Relaxed structures: WMoS4

In WMoS4, one Mo atom in 4 was replaced by Fe or Bi. All runs used one cell of 24 atoms, in which the atoms and the lattice relaxed.

Fe substituting for Mo in WMoS4 (P-6m2), 1 in 4, spin-polarized, relaxed in PBE+D3(BJ) (VASP):
{"group": "P-6m2", "cell": {"a": 6.299, "c": 12.046}, "sites": [["Fe", "1b", 0, 0, 0.5], ["Mo", "3k", 0.5012, 0.0024, 0.5], ["S", "2g", 0, 0, 0.1307], ["S", "2i", "2/3", "1/3", 0.3695], ["S", "6n", 0.0002, 0.5001, 0.1309], ["S", "6n", 0.1619, 0.3239, 0.3746], ["W", "1e", "2/3", "1/3", 0], ["W", "3j", 0.1667, 0.3333, 0]]}

Bi substituting for Mo in WMoS4 (P-6m2), 1 in 4, spin-polarized, relaxed in PBE+D3(BJ) (VASP):
{"group": "P-6m2", "cell": {"a": 6.507, "c": 11.926}, "sites": [["Bi", "1b", 0, 0, 0.5], ["Mo", "3k", 0.0077, 0.5039, 0.5], ["S", "2g", 0, 0, 0.1292], ["S", "2i", "2/3", "1/3", 0.3742], ["S", "6n", 0.1828, 0.3656, 0.3646], ["S", "6n", 0.5, 0.0001, 0.129], ["W", "1e", "2/3", "1/3", 0], ["W", "3j", 0.1667, 0.3334, 0]]}
